Relaxed structures: NiAgPd2In2

Biaxial strain was applied to NiAgPd2In2 in the (11-20) plane. Positive strain is tensile. The atoms and the rest of the lattice relaxed, so that the only stress is the imposed one.

NiAgPd2In2 (P3m1), relaxed in HISS:
{"group": "P3m1", "cell": {"a": 4.486, "c": 5.561}, "sites": [["Ag", "1a", 0, 0, 0.9916], ["In", "1b", "1/3", "2/3", 0.3113], ["In", "1c", "2/3", "1/3", 0.6999], ["Ni", "1b", "1/3", "2/3", 0.804], ["Pd", "1a", 0, 0, 0.4997], ["Pd", "1c", "2/3", "1/3", 0.1936]]}

NiAgPd2In2 (P3m1), -2% biaxial strain in the (11-20) plane, relaxed in r2SCAN:
{"group": "Cm", "cell": {"a": 7.625, "b": 4.576, "c": 5.456, "beta": 90.0}, "sites": [["Ag", "2a", 0.0022, 0, 0.9917], ["In", "2a", 0.1661, 0.5, 0.6975], ["In", "2a", 0.3321, 0, 0.311], ["Ni", "2a", 0.3323, 0, 0.8099], ["Pd", "2a", 0.1678, 0.5, 0.1905], ["Pd", "2a", 0.4994, 0.5, 0.4993]]}

NiAgPd2In2 (P3m1), -2% biaxial strain in the (11-20) plane, relaxed in PBEsol:
{"group": "Cm", "cell": {"a": 7.574, "b": 4.546, "c": 5.418, "beta": 90.0}, "sites": [["Ag", "2a", 0.0022, 0, 0.9915], ["In", "2a", 0.1662, 0.5, 0.6985], ["In", "2a", 0.3321, 0, 0.31], ["Ni", "2a", 0.3322, 0, 0.8099], ["Pd", "2a", 0.168, 0.5, 0.1918], ["Pd", "2a", 0.4994, 0.5, 0.4984]]}

NiAgPd2In2 (P3m1), -2% biaxial strain in the (11-20) plane, relaxed in HISS:
{"group": "Cm", "cell": {"a": 7.614, "b": 4.57, "c": 5.451, "beta": 90.0}, "sites": [["Ag", "2a", 0.0021, 0, 0.992], ["In", "2a", 0.1663, 0.5, 0.6983], ["In", "2a", 0.3319, 0, 0.3113], ["Ni", "2a", 0.3331, 0, 0.8072], ["Pd", "2a", 0.1673, 0.5, 0.1923], ["Pd", "2a", 0.4993, 0.5, 0.499]]}

NiAgPd2In2 (P3m1), -2% biaxial strain in the (11-20) plane, relaxed in HSE06:
{"group": "Cm", "cell": {"a": 7.636, "b": 4.584, "c": 5.468, "beta": 90.0}, "sites": [["Ag", "2a", 0.0021, 0, 0.992], ["In", "2a", 0.1663, 0.5, 0.6985], ["In", "2a", 0.3319, 0, 0.3106], ["Ni", "2a", 0.3327, 0, 0.8073], ["Pd", "2a", 0.1675, 0.5, 0.1925], ["Pd", "2a", 0.4994, 0.5, 0.499]]}

NiAgPd2In2 (P3m1), -1% biaxial strain in the (11-20) plane, relaxed in r2SCAN:
{"group": "Cm", "cell": {"a": 7.702, "b": 4.534, "c": 5.512, "beta": 90.0}, "sites": [["Ag", "2a", 0.0012, 0, 0.9913], ["In", "2a", 0.1664, 0.5, 0.6983], ["In", "2a", 0.3327, 0, 0.3109], ["Ni", "2a", 0.3327, 0, 0.8089], ["Pd", "2a", 0.1673, 0.5, 0.191], ["Pd", "2a", 0.4997, 0.5, 0.4995]]}

NiAgPd2In2 (P3m1), -1% biaxial strain in the (11-20) plane, relaxed in PBEsol:
{"group": "Cm", "cell": {"a": 7.651, "b": 4.504, "c": 5.473, "beta": 90.0}, "sites": [["Ag", "2a", 0.0011, 0, 0.991], ["In", "2a", 0.1664, 0.5, 0.6992], ["In", "2a", 0.3327, 0, 0.3099], ["Ni", "2a", 0.3327, 0, 0.8092], ["Pd", "2a", 0.1674, 0.5, 0.1922], ["Pd", "2a", 0.4997, 0.5, 0.4985]]}

NiAgPd2In2 (P3m1), -1% biaxial strain in the (11-20) plane, relaxed in HISS:
{"group": "Cm", "cell": {"a": 7.692, "b": 4.532, "c": 5.507, "beta": 90.0}, "sites": [["Ag", "2a", 0.0011, 0, 0.9917], ["In", "2a", 0.1665, 0.5, 0.699], ["In", "2a", 0.3326, 0, 0.3113], ["Ni", "2a", 0.3331, 0, 0.8059], ["Pd", "2a", 0.1671, 0.5, 0.1928], ["Pd", "2a", 0.4996, 0.5, 0.4992]]}

NiAgPd2In2 (P3m1), -1% biaxial strain in the (11-20) plane, relaxed in HSE06:
{"group": "Cm", "cell": {"a": 7.714, "b": 4.545, "c": 5.524, "beta": 90.0}, "sites": [["Ag", "2a", 0.0011, 0, 0.9917], ["In", "2a", 0.1665, 0.5, 0.6993], ["In", "2a", 0.3326, 0, 0.3105], ["Ni", "2a", 0.3329, 0, 0.806], ["Pd", "2a", 0.1672, 0.5, 0.1931], ["Pd", "2a", 0.4997, 0.5, 0.4993]]}

NiAgPd2In2 (P3m1), +1% biaxial strain in the (11-20) plane, relaxed in r2SCAN:
{"group": "Cm", "cell": {"a": 7.858, "b": 4.45, "c": 5.623, "beta": 90.0}, "sites": [["Ag", "2a", 0.0013, 0, 0.0092], ["In", "2a", 0.166, 0.5, 0.6894], ["In", "2a", 0.3331, 0, 0.2997], ["Ni", "2a", 0.1658, 0.5, 0.1946], ["Pd", "2a", 0.3341, 0, 0.8076], ["Pd", "2a", 0.4997, 0.5, 0.4994]]}

NiAgPd2In2 (P3m1), +1% biaxial strain in the (11-20) plane, relaxed in PBEsol:
{"group": "Cm", "cell": {"a": 7.806, "b": 4.42, "c": 5.584, "beta": 90.0}, "sites": [["Ag", "2a", 0.0012, 0, 0.0095], ["In", "2a", 0.166, 0.5, 0.6907], ["In", "2a", 0.3331, 0, 0.2991], ["Ni", "2a", 0.1657, 0.5, 0.1935], ["Pd", "2a", 0.3342, 0, 0.8067], ["Pd", "2a", 0.4997, 0.5, 0.5005]]}

NiAgPd2In2 (P3m1), +1% biaxial strain in the (11-20) plane, relaxed in HISS:
{"group": "Cm", "cell": {"a": 7.847, "b": 4.438, "c": 5.618, "beta": 90.0}, "sites": [["Ag", "2a", 0.0012, 0, 0.0086], ["In", "2a", 0.1659, 0.5, 0.6888], ["In", "2a", 0.3332, 0, 0.2989], ["Ni", "2a", 0.1661, 0.5, 0.199], ["Pd", "2a", 0.3339, 0, 0.8052], ["Pd", "2a", 0.4997, 0.5, 0.4996]]}

NiAgPd2In2 (P3m1), +1% biaxial strain in the (11-20) plane, relaxed in HSE06:
{"group": "Cm", "cell": {"a": 7.87, "b": 4.451, "c": 5.635, "beta": 90.0}, "sites": [["Ag", "2a", 0.0013, 0, 0.0086], ["In", "2a", 0.1659, 0.5, 0.6898], ["In", "2a", 0.3332, 0, 0.2985], ["Ni", "2a", 0.1659, 0.5, 0.1988], ["Pd", "2a", 0.3341, 0, 0.8049], ["Pd", "2a", 0.4997, 0.5, 0.4994]]}

NiAgPd2In2 (P3m1), +2% biaxial strain in the (11-20) plane, relaxed in r2SCAN:
{"group": "Cm", "cell": {"a": 7.936, "b": 4.407, "c": 5.679, "beta": 90.0}, "sites": [["Ag", "2a", 0.0028, 0, 0.0093], ["In", "2a", 0.1654, 0.5, 0.6897], ["In", "2a", 0.3327, 0, 0.2984], ["Ni", "2a", 0.1644, 0.5, 0.1979], ["Pd", "2a", 0.3351, 0, 0.8064], ["Pd", "2a", 0.4995, 0.5, 0.4984]]}

NiAgPd2In2 (P3m1), +2% biaxial strain in the (11-20) plane, relaxed in PBEsol:
{"group": "Cm", "cell": {"a": 7.883, "b": 4.378, "c": 5.639, "beta": 90.0}, "sites": [["Ag", "2a", 0.0026, 0, 0.0095], ["In", "2a", 0.1655, 0.5, 0.6912], ["In", "2a", 0.3328, 0, 0.2977], ["Ni", "2a", 0.1644, 0.5, 0.1963], ["Pd", "2a", 0.3353, 0, 0.8056], ["Pd", "2a", 0.4994, 0.5, 0.4996]]}

NiAgPd2In2 (P3m1), +2% biaxial strain in the (11-20) plane, relaxed in HISS:
{"group": "Cm", "cell": {"a": 7.925, "b": 4.397, "c": 5.674, "beta": 90.0}, "sites": [["Ag", "2a", 0.0025, 0, 0.0086], ["In", "2a", 0.1651, 0.5, 0.6886], ["In", "2a", 0.3332, 0, 0.2976], ["Ni", "2a", 0.1654, 0.5, 0.2026], ["Pd", "2a", 0.3345, 0, 0.8038], ["Pd", "2a", 0.4993, 0.5, 0.4987]]}

NiAgPd2In2 (P3m1), +2% biaxial strain in the (11-20) plane, relaxed in HSE06:
{"group": "Cm", "cell": {"a": 7.948, "b": 4.41, "c": 5.691, "beta": 90.0}, "sites": [["Ag", "2a", 0.0026, 0, 0.0086], ["In", "2a", 0.1652, 0.5, 0.6898], ["In", "2a", 0.3331, 0, 0.2972], ["Ni", "2a", 0.1649, 0.5, 0.2024], ["Pd", "2a", 0.3348, 0, 0.8035], ["Pd", "2a", 0.4994, 0.5, 0.4985]]}

NiAgPd2In2 (P3m1), +2% biaxial strain in the (11-20) plane, other dimensions held, relaxed in r2SCAN:
{"group": "Cm", "cell": {"a": 7.936, "b": 4.492, "c": 5.679, "beta": 90.0}, "sites": [["Ag", "2a", 0.0014, 0, 0.0088], ["In", "2a", 0.166, 0.5, 0.6906], ["In", "2a", 0.333, 0, 0.2979], ["Ni", "2a", 0.1654, 0.5, 0.1993], ["Pd", "2a", 0.3343, 0, 0.8048], ["Pd", "2a", 0.4998, 0.5, 0.4986]]}

NiAgPd2In2 (P3m1), +2% biaxial strain in the (11-20) plane, other dimensions held, relaxed in PBEsol:
{"group": "Cm", "cell": {"a": 7.883, "b": 4.462, "c": 5.639, "beta": 90.0}, "sites": [["Ag", "2a", 0.0013, 0, 0.0091], ["In", "2a", 0.1661, 0.5, 0.6921], ["In", "2a", 0.3331, 0, 0.2973], ["Ni", "2a", 0.1654, 0.5, 0.1975], ["Pd", "2a", 0.3344, 0, 0.8041], ["Pd", "2a", 0.4998, 0.5, 0.4999]]}

NiAgPd2In2 (P3m1), +2% biaxial strain in the (11-20) plane, other dimensions held, relaxed in HISS:
{"group": "Cm", "cell": {"a": 7.925, "b": 4.486, "c": 5.674, "beta": 90.0}, "sites": [["Ag", "2a", 0.0013, 0, 0.0082], ["In", "2a", 0.1659, 0.5, 0.6891], ["In", "2a", 0.3333, 0, 0.2977], ["Ni", "2a", 0.166, 0.5, 0.2032], ["Pd", "2a", 0.3339, 0, 0.8028], ["Pd", "2a", 0.4997, 0.5, 0.499]]}

NiAgPd2In2 (P3m1), +2% biaxial strain in the (11-20) plane, other dimensions held, relaxed in HSE06:
{"group": "Cm", "cell": {"a": 7.948, "b": 4.499, "c": 5.691, "beta": 90.0}, "sites": [["Ag", "2a", 0.0013, 0, 0.0081], ["In", "2a", 0.1659, 0.5, 0.6904], ["In", "2a", 0.3332, 0, 0.2971], ["Ni", "2a", 0.1657, 0.5, 0.2032], ["Pd", "2a", 0.3341, 0, 0.8023], ["Pd", "2a", 0.4998, 0.5, 0.4988]]}
